Crystal record: NaLi3ZrSe2S2 (Cmm2)

NaLi3ZrSe2S2 was modelled from NaAg3ZrSe4 (P-43m) by replacing 50% of the Se by S in an ordered pattern, then replacing Ag by Li.

r2SCAN: meta-GGA DFT (VASP), gave the structure
HSE06: hybrid DFT (our DFT code), at the r2SCAN geometry
PBEsol: plane-wave DFT (GPAW), relaxed for itself
r2SCAN0+SOC: hybrid DFT (our DFT code), at the r2SCAN geometry

Computing times, on virtual CPUs of a shared AMD EPYC server
Method | k-points | One run
r2SCAN (VASP) | 4×4×4 | not given
PBEsol (GPAW) | 4×4×4 | not given
r2SCAN+SOC (our DFT code) | 4×4×4 | 76 s on 1 CPU
HSE06 (our DFT code) | 3×3×3 | 57 s on 1 CPU
r2SCAN0+SOC (our DFT code) | 3×3×3 | 3.3 min on 4 CPUs
One run is the wall time to compute the 9-atom cell from scratch, at fixed geometry with those k-points, plus any analysis of its bands, orbitals and charges, which differs between methods.

The formation energy's elemental references include the S8 molecule. Optical values are for the mean permittivity over polarisations, from direct transitions, broadened by 0.1 eV or more, and lack excitons, local fields and phonons. They have a k-mesh of their own (6×6×6), which can leave them a few per cent off. For HSE06 and r2SCAN0+SOC they come from the transitions of r2SCAN, all moved by the difference between the direct gaps, which can jump by a few tenths of an eV where that gap changes its k-point or its bands. The onset of absorption is not the band gap. In tests on known crystals, it was typically 23% too low in PBEsol and 8% too low in r2SCAN, but 9% too high with the hybrid HSE06. In tests on transparent crystals, the index at 589 nm was typically 11% too high in PBEsol and 6% too high in r2SCAN, and 3 or 4% off with the hybrid HSE06. In tests on known crystals, the index and extinction at 193 nm were typically 0.1 off, and at times 0.6. A method whose gap is too narrow can find absorption in a crystal that is really transparent at that wavelength. r2SCAN0 is a global hybrid on r2SCAN. r2SCAN0 typically makes a semiconductor's gap 0.7 eV too wide.

{"space_group": "Cmm2 (No. 35)", "abc_angstrom": [8.698, 8.721, 6.162], "angles": [90, 90, 90], "sites": [["Na", "2a", 0, 0, 0.0299], ["S", "4e", 0, 0.2789, 0.2724], ["Se", "4d", 0.2628, 0, 0.7297], ["Zr", "2b", 0, 0.5, 0.5007], ["Li", "2b", 0, 0.5, 0.0065], ["Li", "4c", 0.25, 0.25, 0.4793]]}

Na has 2 S at 2.85 and 2 Se at 2.94 Å.

At 0 K, PBEsol finds no imaginary vibration at the zone centre.

Property | r2SCAN | HSE06 | PBEsol | r2SCAN0+SOC
Band gap (eV) | 3.30 | 3.85 | 2.89 | 4.75
Formation energy (eV/atom) | −1.475 | n/a | −1.254 | n/a
Volume per atom (Å³) | 25.97 | n/a | 25.66 | n/a
Onset of strong absorption (10 per μm), in eV | 3.78 | 4.33 | 3.43 | 5.23
Reflectance at 589 nm (%) | 13.7 | 12.2 | 15.7 | 10.4
Refractive index at 589 nm | 2.17 | 2.07 | 2.31 | 1.95
Extinction coefficient at 193 nm | 1.29 | 1.15 | 1.07 | 1.29
Bulk modulus (GPa) | n/a | n/a | 21 | n/a

In r2SCAN the gap is indirect; the valence edge is mainly Se p and S p; the conduction edge is mainly Zr d.